Relaxed structures: Li2RhGa

In Li2RhGa, every Ga atom was replaced by Al or In. Each began in the structure of Li2RhGa, and the atoms and the lattice relaxed within its symmetry.

Li2RhGa (F-43m), relaxed in PBEsol (VASP):
{"group": "F-43m", "cell": {"a": 5.914}, "sites": [["Ga", "4c", 0.25, 0.25, 0.25], ["Li", "4b", 0, 0, 0.5], ["Li", "4d", 0.25, 0.25, 0.75], ["Rh", "4a", 0, 0, 0]]}

Li2RhGa (F-43m), relaxed in PW91 (Quantum ESPRESSO):
{"group": "F-43m", "cell": {"a": 6.001}, "sites": [["Ga", "4c", 0.25, 0.25, 0.25], ["Li", "4b", 0, 0, 0.5], ["Li", "4d", 0.25, 0.25, 0.75], ["Rh", "4a", 0, 0, 0]]}

Li2RhGa (F-43m), relaxed in rev-vdW-DF2 (CP2K):
{"group": "F-43m", "cell": {"a": 5.984}, "sites": [["Ga", "4c", 0.25, 0.25, 0.25], ["Li", "4b", 0, 0, 0.5], ["Li", "4d", 0.25, 0.25, 0.75], ["Rh", "4a", 0, 0, 0]]}

Li2RhAl (F-43m), relaxed in PBEsol (VASP):
{"group": "F-43m", "cell": {"a": 5.935}, "sites": [["Al", "4c", 0.25, 0.25, 0.25], ["Li", "4b", 0, 0, 0.5], ["Li", "4d", 0.25, 0.25, 0.75], ["Rh", "4a", 0, 0, 0]]}

Li2RhAl (F-43m), relaxed in PW91 (Quantum ESPRESSO):
{"group": "F-43m", "cell": {"a": 6.004}, "sites": [["Al", "4c", 0.25, 0.25, 0.25], ["Li", "4b", 0, 0, 0.5], ["Li", "4d", 0.25, 0.25, 0.75], ["Rh", "4a", 0, 0, 0]]}

Li2RhAl (F-43m), relaxed in rev-vdW-DF2 (CP2K):
{"group": "F-43m", "cell": {"a": 6.0}, "sites": [["Al", "4c", 0.25, 0.25, 0.25], ["Li", "4b", 0, 0, 0.5], ["Li", "4d", 0.25, 0.25, 0.75], ["Rh", "4a", 0, 0, 0]]}

Li2RhIn (F-43m), relaxed in PW91 (Quantum ESPRESSO):
{"group": "F-43m", "cell": {"a": 6.32}, "sites": [["In", "4c", 0.25, 0.25, 0.25], ["Li", "4b", 0, 0, 0.5], ["Li", "4d", 0.25, 0.25, 0.75], ["Rh", "4a", 0, 0, 0]]}

Li2RhIn (F-43m), relaxed in rev-vdW-DF2 (CP2K):
{"group": "F-43m", "cell": {"a": 6.309}, "sites": [["In", "4c", 0.25, 0.25, 0.25], ["Li", "4b", 0, 0, 0.5], ["Li", "4d", 0.25, 0.25, 0.75], ["Rh", "4a", 0, 0, 0]]}

Li2RhAl (F-43m), held on the lattice of Li2RhGa, relaxed in PBEsol (VASP):
{"group": "F-43m", "cell": {"a": 5.914}, "sites": [["Al", "4c", 0.25, 0.25, 0.25], ["Li", "4b", 0, 0, 0.5], ["Li", "4d", 0.25, 0.25, 0.75], ["Rh", "4a", 0, 0, 0]]}

Li2RhAl (F-43m), held on the lattice of Li2RhGa, relaxed in PW91 (Quantum ESPRESSO):
{"group": "F-43m", "cell": {"a": 6.001}, "sites": [["Al", "4c", 0.25, 0.25, 0.25], ["Li", "4b", 0, 0, 0.5], ["Li", "4d", 0.25, 0.25, 0.75], ["Rh", "4a", 0, 0, 0]]}

Li2RhAl (F-43m), held on the lattice of Li2RhGa, relaxed in r2SCAN (VASP):
{"group": "F-43m", "cell": {"a": 5.947}, "sites": [["Al", "4c", 0.25, 0.25, 0.25], ["Li", "4b", 0, 0, 0.5], ["Li", "4d", 0.25, 0.25, 0.75], ["Rh", "4a", 0, 0, 0]]}

Li2RhAl (F-43m), held on the lattice of Li2RhGa, relaxed in rev-vdW-DF2 (CP2K):
{"group": "F-43m", "cell": {"a": 5.984}, "sites": [["Al", "4c", 0.25, 0.25, 0.25], ["Li", "4b", 0, 0, 0.5], ["Li", "4d", 0.25, 0.25, 0.75], ["Rh", "4a", 0, 0, 0]]}
